Cs2KTl3I6 (Cm)

Cs2KTl3I6 was modelled from RbTlI2 (R3m) by replacing Rb by K, then replacing 66.7% of the K by Cs in an ordered pattern.

How was it computed?
We optimised the atoms and lattice with plane-wave r2SCAN in our DFT code, keeping the symmetry. We then ran the hybrid HSE06 (VASP) on the result. For comparison we relaxed it with PBEsol (our DFT code).

Computing times, on virtual CPUs of a shared AMD EPYC server
Method | k-points | One run
r2SCAN (our DFT code) | 4×4×3 | 2.3 min on 2 CPUs
PBEsol (our DFT code) | 4×4×3 | 1.7 min on 1 CPU
LAK (VASP) | 4×4×3 | not given
HSE06 (VASP) | 2×2×2 | not given
One run is the wall time to compute the 12-atom cell from scratch, at fixed geometry with those k-points, plus any analysis of its bands, orbitals and charges, which differs between methods.

Spin-orbit coupling is left out of the properties listed below, though the crystal holds I and Tl. The formation energy's elemental references include the I2 molecule.

Where are the atoms?
data_Cs2KTl3I6
_symmetry_space_group_name_H-M 'Cm'
_symmetry_Int_Tables_number 8
_cell_length_a 8.793
_cell_length_b 15.16
_cell_length_c 9.268
_cell_angle_alpha 90
_cell_angle_beta 108.65
_cell_angle_gamma 90
loop_
_atom_site_label
_atom_site_fract_x
_atom_site_fract_y
_atom_site_fract_z
Cs1 0.1657 0.1645 0.0009
K1 0.667 0 0.9999
I1 0.2322 0.3376 0.7331
I2 0.2698 0 0.7341
I3 0.4437 0 0.2759
I4 0.4132 0.3419 0.2679
Tl1 0.8406 0 0.5099
Tl2 0.3327 0.1681 0.5011

What does the calculation predict?
Property | r2SCAN | HSE06 | PBEsol
Band gap (eV) | 3.31 | 3.67 | 2.70
Formation energy (eV/atom) | −1.346 | n/a | −1.185
Volume per atom (Å³) | 48.77 | n/a | 45.81
Bulk modulus (GPa) | n/a | n/a | 13

In r2SCAN the gap is direct in this ordered cell; the valence edge is mainly I p.

What is known of its stability?
At 0 K, r2SCAN finds a vibration that is very soft or unstable. Its r2SCAN energy of mixing from KTlI2 and CsTlI2 in the R3m structure is +4 meV/atom.